Relaxed structures: NiCo2S4

In NiCo2S4, a fraction x of the Ni atoms was replaced by Pd. Every composition used one cell of 14 atoms with 2 of these sites, and the atoms and the lattice relaxed.

NiPdCo4S8 (F-43m), relaxed in LDA (GPAW):
{"group": "F-43m", "cell": {"a": 9.245}, "sites": [["Co", "16e", 0.1265, 0.1265, 0.6265], ["Ni", "4a", 0, 0, 0], ["Pd", "4c", 0.25, 0.25, 0.25], ["S", "16e", 0.1099, 0.1099, 0.3901], ["S", "16e", 0.1339, 0.1339, 0.8661]]}

NiPdCo4S8 (F-43m), relaxed in r2SCAN (VASP):
{"group": "F-43m", "cell": {"a": 9.419}, "sites": [["Co", "16e", 0.1258, 0.1258, 0.6258], ["Ni", "4a", 0, 0, 0], ["Pd", "4c", 0.25, 0.25, 0.25], ["S", "16e", 0.1099, 0.1099, 0.3901], ["S", "16e", 0.1343, 0.1343, 0.8657]]}

PdCo2S4 (Fd-3m), relaxed in LDA (GPAW):
{"group": "Fd-3m", "origin": 2, "cell": {"a": 9.358}, "sites": [["Co", "16d", 0, 0, 0.5], ["Pd", "8a", 0.125, 0.125, 0.125], ["S", "32e", 0.0151, 0.0151, 0.7349]]}

PdCo2S4 (Fd-3m), relaxed in r2SCAN (VASP):
{"group": "Fd-3m", "origin": 2, "cell": {"a": 9.532}, "sites": [["Co", "16d", 0, 0, 0.5], ["Pd", "8a", 0.125, 0.125, 0.125], ["S", "32e", 0.0152, 0.0152, 0.7348]]}
